Relaxed structures: MoRu

Films of MoRu with (11-20) faces were cut to different thicknesses. Each has the bulk's composition, and bare surfaces. The in-plane lattice was held at the bulk's, and all atoms relaxed.

The (11-20) surface of MoRu (P-6m2), 6.9 Å film, relaxed in PBEsol:
10
Lattice="4.4018 0 0 0 4.7441 0 0 0 18.4818" pbc="T T F"
Mo 2.201 0.868 6.601
Ru 0 2.292 6.624
Mo 2.201 3.11 7.82
Ru 0 0.026 7.863
Mo 2.201 0.803 9.241
Ru 0 2.419 9.241
Ru 0 0.026 10.619
Mo 2.201 3.11 10.662
Mo 2.201 0.868 11.881
Ru 0 2.292 11.858
